Cubic BaMnSi from first principles

The starting structure is that of BaPtP (P213), with Pt replaced by Mn, and P replaced by Si.

VASP relaxed the atoms and the lattice in PBE, with PBE PAW potentials (Si, Mn_pv, Ba_sv_GW), a 520 eV cutoff, Gaussian smearing of 0.1 eV and 4×4×4 k-points along the computed cell's own vectors. The spins are collinear and spin–orbit coupling is left out, so no moment has an orbital part. An atom's moment is the part within a sphere round it, so the atoms' moments needn't add up to the cell's. In a test, such moments on V to Ni lay typically 0.2 to 0.4 μB from measured ordered moments. In a test, a search of spin orders like the one below ended with antiparallel spins for three in four known antiferromagnets, and with parallel ones for seven in eight ferromagnets.

Computing times, on virtual CPUs of a shared Intel Xeon server
Method | k-points | Work | Runs | Total CPU time
PBE (VASP) | 4×4×4 | 1 cell of 12 atoms, relaxed | 8 | 9.3 h
A total includes any relaxation, mostly from another method's geometry, and further runs for band edges, spin states, other properties or references, whose cells and meshes can differ.

The PBE formation energy is against the pure elements, each relaxed by the same method, and has no fitted corrections. In a test on known compounds, such values lay typically 0.05 eV per atom from measured enthalpies, and over 0.18 in one case of ten. It doesn't show whether the crystal is stable against other compounds.

The crystal is cubic (P213). Its 12-atom cell in POSCAR format:
BaMnSi
1.0
6.783 0 0
0 6.783 0
0 0 6.783
Si Mn Ba
4 4 4
Direct
0.5954 0.9046 0.0954
0.0954 0.5954 0.9046
0.9046 0.0954 0.5954
0.4046 0.4046 0.4046
0.1578 0.3422 0.6578
0.6578 0.1578 0.3422
0.8422 0.8422 0.8422
0.3422 0.6578 0.1578
0.6162 0.3838 0.8838
0.3838 0.8838 0.6162
0.1162 0.1162 0.1162
0.8838 0.6162 0.3838

Spin moments in μB, in the same order of atoms:
PBE: −0.11 −0.11 −0.11 −0.11 3.22 3.22 3.22 3.22 −0.02 −0.02 −0.02 −0.02

Property | Method and value
Net spin moment of the 12-atom cell | PBE gives 12.80 μB
Formation energy | PBE gives −0.054 eV/atom
Volume | PBE gives 26.01 Å³ per atom

In PBE the state given has parallel spins, and no gap or one of under 0.1 eV. Its spins started with sizes of 4 μB on Mn. The crystal was first relaxed from a start with parallel spins, and two other patterns of signs were then tried at that geometry. The first state is the one given. The nearest other had antiparallel spins that cancel, and lay 23 meV per atom of Mn above it. An order that wasn't tried may lie lower. The relaxation kept the symmetry of the atoms and their starting spins. Any distortions of under 0.02 Å were then averaged out.